Ca3ZrSn2O9 (Cmmm)

Ca3ZrSn2O9 was derived from Ba3ZrTi2O9 (Cmmm; itself made from BaTiO3 by substitution) by replacing Ti by Sn, then replacing Ba by Ca.

Method
PBE: plane-wave DFT (VASP), gave the structure
HSE06@PBE: hybrid DFT (GPAW), at the PBE geometry
MACE-MPA-0: machine-learned potential, relaxed for itself

Computing times, on virtual CPUs of a shared server
Method | k-points | One run
PBE (VASP) | 5×5×6 | not given
HSE06@PBE (GPAW) | 3×3×4 | 10 min on 8 CPUs
MACE-MPA-0 | n/a | under 1 s on 1 CPU
One run is the wall time to compute the 15-atom cell from scratch, at fixed geometry with those k-points, plus any analysis of its bands, orbitals and charges, which differs between methods.

A machine-learned potential finds that this structure, once disturbed, distorts and gains at least 108 meV per atom.

Structure
The crystal is orthorhombic (Cmmm). Its primitive cell in POSCAR format:
Ca3ZrSn2O9
1.0
7.3622 5.4957 0
-9.1872 -0.021 0
0 0 4.0965
O Sn Zr Ca
9 2 1 3
Direct
0.3222 0.6778 0.5
0.5 0 0
0.66 0.826 0
0.6778 0.3222 0.5
0.826 0.66 0
0 0.5 0
0 0 0.5
0.174 0.34 0
0.34 0.174 0
0.3341 0.6659 0
0.6659 0.3341 0
0 0 0
0.8196 0.1804 0.5
0.1804 0.8196 0.5
0.5 0.5 0.5

Properties
Band gap (eV): PBE gives 2.43, HSE06@PBE gives 4.09
Formation energy (eV/atom): PBE gives −2.449, MACE-MPA-0 gives −2.572
Volume per atom (Å³): PBE gives 13.75, MACE-MPA-0 gives 13.83
Harmonic-mean electron mass (m_e): PBE gives 0.303

In PBE the gap is indirect; the valence edge is mainly O p; the conduction edge is mainly Sn s and O s.

Stability
At 0 K, MACE-MPA-0 finds it unstable, with imaginary vibration at the zone centre (down to 180i cm⁻¹).